Relaxed structures: MgZn2O3

One point defect at a time was put into MgZn2O3: O vacancy (next to 4 Zn); O vacancy (next to 1 Mg and 3 Zn); Mg vacancy. The perfect cell has 36 atoms. Its lattice was held, and the atoms relaxed.

A neutral O vacancy (next to 4 Zn) in MgZn2O3 (P63mc), 36-atom cell, relaxed in PBE (VASP):
{"group": "P31m", "cell": {"a": 5.707, "c": 15.733}, "sites": [["Mg", "1a", 0, 0, 0.4985], ["Mg", "2b", "1/3", "2/3", 0.4918], ["Mg", "3c", 0, 0.6697, 0.0014], ["O", "1a", 0, 0, 0.6253], ["O", "1a", 0, 0, 0.9619], ["O", "2b", "1/3", "2/3", 0.2968], ["O", "2b", "1/3", "2/3", 0.6207], ["O", "2b", "1/3", "2/3", 0.9649], ["O", "3c", 0, 0.665, 0.7937], ["O", "3c", 0, 0.6719, 0.4571], ["O", "3c", 0, 0.6743, 0.1297], ["Zn", "1a", 0, 0, 0.184], ["Zn", "1a", 0, 0, 0.8337], ["Zn", "2b", "1/3", "2/3", 0.1682], ["Zn", "2b", "1/3", "2/3", 0.836], ["Zn", "3c", 0, 0.6638, 0.6648], ["Zn", "3c", 0, 0.6965, 0.3291]]}

A neutral O vacancy (next to 1 Mg and 3 Zn) in MgZn2O3 (P63mc), 36-atom cell, relaxed in PBE (VASP):
{"group": "P31m", "cell": {"a": 5.707, "c": 15.733}, "sites": [["Mg", "1a", 0, 0, 0.9949], ["Mg", "2b", "1/3", "2/3", 0.002], ["Mg", "3c", 0, 0.3343, 0.4971], ["O", "1a", 0, 0, 0.4627], ["O", "1a", 0, 0, 0.7956], ["O", "2b", "1/3", "2/3", 0.1286], ["O", "2b", "1/3", "2/3", 0.4606], ["O", "2b", "1/3", "2/3", 0.7947], ["O", "3c", 0, 0.3308, 0.2932], ["O", "3c", 0, 0.3333, 0.6253], ["O", "3c", 0, 0.3336, 0.9636], ["Zn", "1a", 0, 0, 0.3352], ["Zn", "1a", 0, 0, 0.6661], ["Zn", "2b", "1/3", "2/3", 0.3313], ["Zn", "2b", "1/3", "2/3", 0.6657], ["Zn", "3c", 0, 0.3018, 0.1647], ["Zn", "3c", 0, 0.3347, 0.8347]]}

A neutral Mg vacancy in MgZn2O3 (P63mc), 36-atom cell, spin-polarized, relaxed in PBE (VASP):
{"group": "P31m", "cell": {"a": 5.707, "c": 15.733}, "sites": [["Mg", "2b", "1/3", "2/3", 0.0023], ["Mg", "3c", 0, 0.3323, 0.4968], ["O", "1a", 0, 0, 0.1423], ["O", "1a", 0, 0, 0.4606], ["O", "1a", 0, 0, 0.792], ["O", "2b", "1/3", "2/3", 0.129], ["O", "2b", "1/3", "2/3", 0.4626], ["O", "2b", "1/3", "2/3", 0.7905], ["O", "3c", 0, 0.3326, 0.6237], ["O", "3c", 0, 0.3367, 0.2966], ["O", "3c", 0, 0.3758, 0.9554], ["Zn", "1a", 0, 0, 0.3322], ["Zn", "1a", 0, 0, 0.6646], ["Zn", "2b", "1/3", "2/3", 0.3353], ["Zn", "2b", "1/3", "2/3", 0.6642], ["Zn", "3c", 0, 0.3309, 0.8351], ["Zn", "3c", 0, 0.3317, 0.1671]]}
